Relaxed structures: Zn3SeTe2

In Zn3SeTe2, one Te atom in 8 (site 2 of 3) was replaced by As, Sb or Bi. All runs used one cell of 24 atoms, in which the atoms and the lattice relaxed.

As substituting for Te (site 2 of 3) in Zn3SeTe2 (Pmm2), 1 in 8, relaxed in r2SCAN (VASP):
{"group": "Amm2", "cell": {"a": 12.614, "b": 8.385, "c": 11.771}, "sites": [["As", "2a", 0, 0, 0.8742], ["Se", "4c", 0.3345, 0, 0.8734], ["Se", "4c", 0.3368, 0, 0.3752], ["Te", "2a", 0, 0, 0.3751], ["Te", "4e", 0.5, 0.2497, 0.124], ["Te", "8f", 0.1687, 0.2474, 0.6247], ["Zn", "2b", 0.5, 0, 0.2583], ["Zn", "2b", 0.5, 0, 0.7583], ["Zn", "4c", 0.1626, 0, 0.7664], ["Zn", "4c", 0.1766, 0, 0.254], ["Zn", "4d", 0, 0.2325, 0.9946], ["Zn", "8f", 0.3333, 0.2487, 0.9901]]}

As substituting for Te (site 2 of 3) in Zn3SeTe2 (Pmm2), 1 in 8, relaxed in PBEsol (VASP):
{"group": "Amm2", "cell": {"a": 12.538, "b": 8.335, "c": 11.693}, "sites": [["As", "2a", 0, 0, 0.8741], ["Se", "4c", 0.3344, 0, 0.8736], ["Se", "4c", 0.3369, 0, 0.3748], ["Te", "2a", 0, 0, 0.3759], ["Te", "4e", 0.5, 0.2498, 0.624], ["Te", "8f", 0.1689, 0.2472, 0.6248], ["Zn", "2b", 0.5, 0, 0.2575], ["Zn", "2b", 0.5, 0, 0.7587], ["Zn", "4c", 0.1629, 0, 0.7659], ["Zn", "4c", 0.1761, 0, 0.2542], ["Zn", "4d", 0, 0.2325, 0.9954], ["Zn", "8f", 0.3336, 0.2494, 0.9897]]}

Sb substituting for Te (site 2 of 3) in Zn3SeTe2 (Pmm2), 1 in 8, relaxed in r2SCAN (VASP):
{"group": "Amm2", "cell": {"a": 12.688, "b": 8.325, "c": 12.015}, "sites": [["Sb", "2a", 0, 0, 0.8721], ["Se", "4c", 0.3383, 0, 0.3743], ["Se", "4c", 0.3396, 0, 0.8733], ["Te", "2a", 0, 0, 0.3742], ["Te", "4e", 0.5, 0.2496, 0.1232], ["Te", "8f", 0.1742, 0.2481, 0.6245], ["Zn", "2b", 0.5, 0, 0.2569], ["Zn", "2b", 0.5, 0, 0.7555], ["Zn", "4c", 0.1748, 0, 0.7614], ["Zn", "4c", 0.1786, 0, 0.2549], ["Zn", "4d", 0, 0.2443, 0.0084], ["Zn", "8f", 0.3363, 0.2486, 0.9881]]}

Sb substituting for Te (site 2 of 3) in Zn3SeTe2 (Pmm2), 1 in 8, relaxed in PBEsol (VASP):
{"group": "Amm2", "cell": {"a": 12.621, "b": 8.261, "c": 11.939}, "sites": [["Sb", "2a", 0, 0, 0.8716], ["Se", "4c", 0.3383, 0, 0.3739], ["Se", "4c", 0.3396, 0, 0.8735], ["Te", "2a", 0, 0, 0.3741], ["Te", "4e", 0.5, 0.2499, 0.6229], ["Te", "8f", 0.1742, 0.2477, 0.6245], ["Zn", "2b", 0.5, 0, 0.2563], ["Zn", "2b", 0.5, 0, 0.7561], ["Zn", "4c", 0.1754, 0, 0.7617], ["Zn", "4c", 0.1783, 0, 0.255], ["Zn", "4d", 0, 0.2441, 0.0085], ["Zn", "8f", 0.3361, 0.2492, 0.9883]]}

Bi substituting for Te (site 2 of 3) in Zn3SeTe2 (Pmm2), 1 in 8, spin-polarized, relaxed in r2SCAN (VASP):
{"group": "Amm2", "cell": {"a": 12.764, "b": 8.337, "c": 12.021}, "sites": [["Bi", "2a", 0, 0, 0.8705], ["Se", "4c", 0.3387, 0, 0.3738], ["Se", "4c", 0.3417, 0, 0.874], ["Te", "2a", 0, 0, 0.3728], ["Te", "4e", 0.5, 0.25, 0.6226], ["Te", "8f", 0.1749, 0.2483, 0.6244], ["Zn", "2b", 0.5, 0, 0.256], ["Zn", "2b", 0.5, 0, 0.755], ["Zn", "4c", 0.1797, 0, 0.255], ["Zn", "4c", 0.181, 0, 0.7607], ["Zn", "4d", 0, 0.2484, 0.5119], ["Zn", "8f", 0.3364, 0.2492, 0.9881]]}

Bi substituting for Te (site 2 of 3) in Zn3SeTe2 (Pmm2), 1 in 8, spin-polarized, relaxed in PBEsol (VASP):
{"group": "Amm2", "cell": {"a": 12.693, "b": 8.274, "c": 11.948}, "sites": [["Bi", "2a", 0, 0, 0.8697], ["Se", "4c", 0.3386, 0, 0.3736], ["Se", "4c", 0.3418, 0, 0.8743], ["Te", "2a", 0, 0, 0.3725], ["Te", "4e", 0.5, 0.2498, 0.6228], ["Te", "8f", 0.175, 0.2481, 0.6241], ["Zn", "2b", 0.5, 0, 0.256], ["Zn", "2b", 0.5, 0, 0.7556], ["Zn", "4c", 0.1792, 0, 0.255], ["Zn", "4c", 0.1815, 0, 0.7604], ["Zn", "4d", 0, 0.2487, 0.5118], ["Zn", "8f", 0.3367, 0.2496, 0.9884]]}
